Relaxed structures: PtSe2

In PtSe2, one Pt atom in 9 was replaced by Ag, Sn or Pb. All runs used one cell of 27 atoms, in which the atoms and the lattice relaxed.

Ag substituting for Pt in PtSe2 (P-3m1), 1 in 9, relaxed in r2SCAN+D3(BJ) (VASP):
{"group": "R-3m", "cell": {"a": 11.272, "c": 15.218}, "sites": [["Ag", "3a", 0, 0, 0], ["Pt", "6c", 0, 0, 0.3332], ["Pt", "18f", 0, 0.3357, 0], ["Se", "18h", 0.0988, 0.5494, 0.5791], ["Se", "18h", 0.1107, 0.2214, 0.2486], ["Se", "18h", 0.1109, 0.2217, 0.5825]]}

Ag substituting for Pt in PtSe2 (P-3m1), 1 in 9, relaxed in rev-vdW-DF2 (VASP):
{"group": "R-3m", "cell": {"a": 11.404, "c": 14.854}, "sites": [["Ag", "3a", 0, 0, 0], ["Pt", "6c", 0, 0, 0.3333], ["Pt", "18f", 0, 0.3362, 0], ["Se", "18h", 0.0985, 0.5493, 0.5772], ["Se", "18h", 0.1106, 0.2213, 0.2462], ["Se", "18h", 0.1106, 0.2213, 0.5797]]}

Sn substituting for Pt in PtSe2 (P-3m1), 1 in 9, relaxed in r2SCAN+D3(BJ) (VASP):
{"group": "R-3m", "cell": {"a": 11.163, "c": 16.788}, "sites": [["Pt", "6c", 0, 0, 0.3328], ["Pt", "18f", 0, 0.3344, 0], ["Se", "18h", 0.0978, 0.5489, 0.5839], ["Se", "18h", 0.1107, 0.2214, 0.5889], ["Se", "18h", 0.1109, 0.5555, 0.9215], ["Sn", "3a", 0, 0, 0]]}

Sn substituting for Pt in PtSe2 (P-3m1), 1 in 9, relaxed in rev-vdW-DF2 (VASP) (doubtful: it relaxed to a cell whose proportions differ from the given one's by over 8%):
{"group": "R-3m", "cell": {"a": 11.355, "c": 15.592}, "sites": [["Pt", "6c", 0, 0, 0.3326], ["Pt", "18f", 0, 0.3348, 0], ["Se", "18h", 0.0984, 0.5492, 0.5785], ["Se", "18h", 0.1105, 0.2211, 0.5832], ["Se", "18h", 0.1111, 0.5556, 0.9156], ["Sn", "3a", 0, 0, 0]]}

Pb substituting for Pt in PtSe2 (P-3m1), 1 in 9, relaxed in r2SCAN+D3(BJ) (VASP):
{"group": "R-3m", "cell": {"a": 11.207, "c": 16.937}, "sites": [["Pb", "3a", 0, 0, 0], ["Pt", "6c", 0, 0, 0.3333], ["Pt", "18f", 0, 0.3355, 0], ["Se", "18h", 0.0894, 0.5447, 0.5838], ["Se", "18h", 0.1107, 0.2213, 0.2557], ["Se", "18h", 0.1107, 0.2214, 0.5895]]}

Pb substituting for Pt in PtSe2 (P-3m1), 1 in 9, relaxed in rev-vdW-DF2 (VASP) (doubtful: it relaxed to a cell whose proportions differ from the given one's by over 8%):
{"group": "R-3m", "cell": {"a": 11.439, "c": 15.32}, "sites": [["Pb", "3a", 0, 0, 0], ["Pt", "6c", 0, 0, 0.3325], ["Pt", "18f", 0, 0.3366, 0], ["Se", "18h", 0.0902, 0.5451, 0.5759], ["Se", "18h", 0.1102, 0.2203, 0.5822], ["Se", "18h", 0.1107, 0.2215, 0.2477]]}
